Relaxed structures: Ba2ZrTiO6

Biaxial strain was applied to Ba2ZrTiO6 in the (001) plane. Positive strain is tensile. The atoms and the rest of the lattice relaxed, so that the only stress is the imposed one.

Ba2ZrTiO6 (P4/mmm), -2% biaxial strain in the (001) plane, relaxed in PBE (VASP):
{"group": "P4/mmm", "cell": {"a": 5.714, "c": 4.216}, "sites": [["Ba", "2f", 0, 0.5, 0], ["O", "1a", 0, 0, 0], ["O", "1c", 0.5, 0.5, 0], ["O", "4k", 0.242, 0.242, 0.5], ["Ti", "1b", 0, 0, 0.5], ["Zr", "1d", 0.5, 0.5, 0.5]]}

Ba2ZrTiO6 (P4/mmm), -1% biaxial strain in the (001) plane, relaxed in PBE (VASP):
{"group": "P4/mmm", "cell": {"a": 5.772, "c": 4.187}, "sites": [["Ba", "2f", 0, 0.5, 0], ["O", "1a", 0, 0, 0], ["O", "1c", 0.5, 0.5, 0], ["O", "4k", 0.2422, 0.2422, 0.5], ["Ti", "1b", 0, 0, 0.5], ["Zr", "1d", 0.5, 0.5, 0.5]]}

Ba2ZrTiO6 (P4/mmm), +1% biaxial strain in the (001) plane, relaxed in PBE (VASP):
{"group": "P4/mmm", "cell": {"a": 5.889, "c": 4.134}, "sites": [["Ba", "2f", 0, 0.5, 0], ["O", "1a", 0, 0, 0], ["O", "1c", 0.5, 0.5, 0], ["O", "4k", 0.2425, 0.2425, 0.5], ["Ti", "1b", 0, 0, 0.5], ["Zr", "1d", 0.5, 0.5, 0.5]]}

Ba2ZrTiO6 (P4/mmm), +2% biaxial strain in the (001) plane, relaxed in PBE (VASP):
{"group": "P4/mmm", "cell": {"a": 5.947, "c": 4.11}, "sites": [["Ba", "2f", 0, 0.5, 0], ["O", "1a", 0, 0, 0], ["O", "1c", 0.5, 0.5, 0], ["O", "4k", 0.2426, 0.2426, 0.5], ["Ti", "1b", 0, 0, 0.5], ["Zr", "1d", 0.5, 0.5, 0.5]]}

Ba2ZrTiO6 (P4/mmm), +2% biaxial strain in the (001) plane, other dimensions held, relaxed in PBE (VASP):
{"group": "P4/mmm", "cell": {"a": 5.947, "c": 4.16}, "sites": [["Ba", "2f", 0, 0.5, 0], ["O", "1a", 0, 0, 0], ["O", "1c", 0.5, 0.5, 0], ["O", "4k", 0.2426, 0.2426, 0.5], ["Ti", "1b", 0, 0, 0.5], ["Zr", "1d", 0.5, 0.5, 0.5]]}
